Relaxed structures: SrRhAuGa2

In SrRhAuGa2, one Rh atom in 6 was replaced by Co or Pd. All runs used one cell of 30 atoms, in which the atoms and the lattice relaxed.

SrRhAuGa2 (Cmme), relaxed in r2SCAN:
{"group": "Cmme", "cell": {"a": 6.21, "b": 6.221, "c": 10.428}, "sites": [["Au", "4g", 0, 0.25, 0.3621], ["Ga", "4b", 0.25, 0, 0.5], ["Ga", "4g", 0, 0.25, 0.109], ["Rh", "4a", 0.25, 0, 0], ["Sr", "4g", 0, 0.25, 0.7634]]}

SrRhAuGa2 (Cmme), relaxed in PBEsol:
{"group": "Cmme", "cell": {"a": 6.161, "b": 6.172, "c": 10.384}, "sites": [["Au", "4g", 0, 0.25, 0.3614], ["Ga", "4b", 0.25, 0, 0.5], ["Ga", "4g", 0, 0.25, 0.1108], ["Rh", "4a", 0.25, 0, 0], ["Sr", "4g", 0, 0.25, 0.7643]]}

SrRhAuGa2 (Cmme), relaxed in HSEsol:
{"group": "Cmme", "cell": {"a": 6.171, "b": 6.184, "c": 10.291}, "sites": [["Au", "4g", 0, 0.25, 0.3619], ["Ga", "4b", 0.25, 0, 0.5], ["Ga", "4g", 0, 0.25, 0.1074], ["Rh", "4a", 0.25, 0, 0], ["Sr", "4g", 0, 0.25, 0.7656]]}

Co substituting for Rh in SrRhAuGa2 (Cmme), 1 in 6, relaxed in r2SCAN:
{"group": "C222", "cell": {"a": 6.185, "b": 18.602, "c": 10.438}, "sites": [["Au", "4k", 0.25, 0.25, 0.6383], ["Au", "8l", 0.2493, 0.0831, 0.361], ["Co", "2a", 0, 0, 0], ["Ga", "2c", 0, 0.5, 0.5], ["Ga", "2d", 0, 0, 0.5], ["Ga", "4h", 0, 0.1666, 0.5], ["Ga", "4h", 0, 0.3336, 0.5], ["Ga", "4k", 0.25, 0.25, 0.8921], ["Ga", "8l", 0.2428, 0.0808, 0.1069], ["Rh", "2b", 0, 0.5, 0], ["Rh", "4g", 0, 0.166, 0], ["Rh", "4g", 0, 0.3348, 0], ["Sr", "4k", 0.25, 0.25, 0.2352], ["Sr", "8l", 0.2478, 0.4164, 0.764]]}

Co substituting for Rh in SrRhAuGa2 (Cmme), 1 in 6, relaxed in PBEsol:
{"group": "C222", "cell": {"a": 6.137, "b": 18.454, "c": 10.39}, "sites": [["Au", "4k", 0.25, 0.25, 0.6391], ["Au", "8l", 0.2493, 0.0831, 0.36], ["Co", "2a", 0, 0, 0], ["Ga", "2c", 0, 0.5, 0.5], ["Ga", "2d", 0, 0, 0.5], ["Ga", "4h", 0, 0.1665, 0.5], ["Ga", "4h", 0, 0.3336, 0.5], ["Ga", "4k", 0.25, 0.25, 0.89], ["Ga", "8l", 0.2425, 0.0808, 0.1087], ["Rh", "2b", 0, 0.5, 0], ["Rh", "4g", 0, 0.1662, 0], ["Rh", "4g", 0, 0.3349, 0], ["Sr", "4k", 0.25, 0.25, 0.2344], ["Sr", "8l", 0.2477, 0.4163, 0.7648]]}

Co substituting for Rh in SrRhAuGa2 (Cmme), 1 in 6, relaxed in HSE06:
{"group": "C222", "cell": {"a": 6.225, "b": 18.72, "c": 10.398}, "sites": [["Au", "4k", 0.25, 0.25, 0.6385], ["Au", "8l", 0.2491, 0.0828, 0.3592], ["Co", "2a", 0, 0, 0], ["Ga", "2c", 0, 0.5, 0.5], ["Ga", "2d", 0, 0, 0.5], ["Ga", "4h", 0, 0.1661, 0.5], ["Ga", "4h", 0, 0.3342, 0.5], ["Ga", "4k", 0.25, 0.25, 0.8945], ["Ga", "8l", 0.2435, 0.0811, 0.103], ["Rh", "2b", 0, 0.5, 0], ["Rh", "4g", 0, 0.1663, 0], ["Rh", "4g", 0, 0.3343, 0], ["Sr", "4k", 0.25, 0.25, 0.2333], ["Sr", "8l", 0.2482, 0.4166, 0.767]]}

Co substituting for Rh in SrRhAuGa2 (Cmme), 1 in 6, relaxed in HSEsol:
{"group": "C222", "cell": {"a": 6.157, "b": 18.513, "c": 10.266}, "sites": [["Au", "4k", 0.25, 0.25, 0.6375], ["Au", "8l", 0.2491, 0.0828, 0.3599], ["Co", "2a", 0, 0, 0], ["Ga", "2c", 0, 0.5, 0.5], ["Ga", "2d", 0, 0, 0.5], ["Ga", "4h", 0, 0.166, 0.5], ["Ga", "4h", 0, 0.3343, 0.5], ["Ga", "4k", 0.25, 0.25, 0.893], ["Ga", "8l", 0.243, 0.081, 0.1041], ["Rh", "2b", 0, 0.5, 0], ["Rh", "4g", 0, 0.1664, 0], ["Rh", "4g", 0, 0.3344, 0], ["Sr", "4k", 0.25, 0.25, 0.2335], ["Sr", "8l", 0.248, 0.4166, 0.7667]]}

Pd substituting for Rh in SrRhAuGa2 (Cmme), 1 in 6, relaxed in r2SCAN:
{"group": "C222", "cell": {"a": 6.191, "b": 18.616, "c": 10.514}, "sites": [["Au", "4k", 0.25, 0.25, 0.6373], ["Au", "8l", 0.2496, 0.0829, 0.3609], ["Ga", "2c", 0, 0.5, 0.5], ["Ga", "2d", 0, 0, 0.5], ["Ga", "4h", 0, 0.1662, 0.5], ["Ga", "4h", 0, 0.334, 0.5], ["Ga", "4k", 0.25, 0.25, 0.8898], ["Ga", "8l", 0.2448, 0.4149, 0.1112], ["Pd", "2a", 0, 0, 0], ["Rh", "2b", 0, 0.5, 0], ["Rh", "4g", 0, 0.1661, 0], ["Rh", "4g", 0, 0.3325, 0], ["Sr", "4k", 0.25, 0.25, 0.2391], ["Sr", "8l", 0.2498, 0.416, 0.761]]}

Pd substituting for Rh in SrRhAuGa2 (Cmme), 1 in 6, relaxed in PBEsol:
{"group": "C222", "cell": {"a": 6.14, "b": 18.464, "c": 10.472}, "sites": [["Au", "4k", 0.25, 0.25, 0.6386], ["Au", "8l", 0.2495, 0.083, 0.3604], ["Ga", "2c", 0, 0.5, 0.5], ["Ga", "2d", 0, 0, 0.5], ["Ga", "4h", 0, 0.1664, 0.5], ["Ga", "4h", 0, 0.3338, 0.5], ["Ga", "4k", 0.25, 0.25, 0.888], ["Ga", "8l", 0.2453, 0.4151, 0.1129], ["Pd", "2a", 0, 0, 0], ["Rh", "2b", 0, 0.5, 0], ["Rh", "4g", 0, 0.1661, 0], ["Rh", "4g", 0, 0.3326, 0], ["Sr", "4k", 0.25, 0.25, 0.2379], ["Sr", "8l", 0.2496, 0.416, 0.7618]]}

Pd substituting for Rh in SrRhAuGa2 (Cmme), 1 in 6, relaxed in HSE06:
{"group": "C222", "cell": {"a": 6.22, "b": 18.708, "c": 10.508}, "sites": [["Au", "4k", 0.25, 0.25, 0.6387], ["Au", "8l", 0.2495, 0.0829, 0.3596], ["Ga", "2c", 0, 0.5, 0.5], ["Ga", "2d", 0, 0, 0.5], ["Ga", "4h", 0, 0.1662, 0.5], ["Ga", "4h", 0, 0.334, 0.5], ["Ga", "4k", 0.25, 0.25, 0.8928], ["Ga", "8l", 0.2444, 0.4148, 0.1089], ["Pd", "2a", 0, 0, 0], ["Rh", "2b", 0, 0.5, 0], ["Rh", "4g", 0, 0.166, 0], ["Rh", "4g", 0, 0.3326, 0], ["Sr", "4k", 0.25, 0.25, 0.2372], ["Sr", "8l", 0.2495, 0.4158, 0.7624]]}

Pd substituting for Rh in SrRhAuGa2 (Cmme), 1 in 6, relaxed in HSEsol:
{"group": "C222", "cell": {"a": 6.152, "b": 18.502, "c": 10.374}, "sites": [["Au", "4k", 0.25, 0.25, 0.638], ["Au", "8l", 0.2495, 0.083, 0.3607], ["Ga", "2c", 0, 0.5, 0.5], ["Ga", "2d", 0, 0, 0.5], ["Ga", "4h", 0, 0.1663, 0.5], ["Ga", "4h", 0, 0.3339, 0.5], ["Ga", "4k", 0.25, 0.25, 0.8915], ["Ga", "8l", 0.2447, 0.4149, 0.1101], ["Pd", "2a", 0, 0, 0], ["Rh", "2b", 0, 0.5, 0], ["Rh", "4g", 0, 0.166, 0], ["Rh", "4g", 0, 0.3326, 0], ["Sr", "4k", 0.25, 0.25, 0.2373], ["Sr", "8l", 0.2495, 0.4159, 0.7623]]}
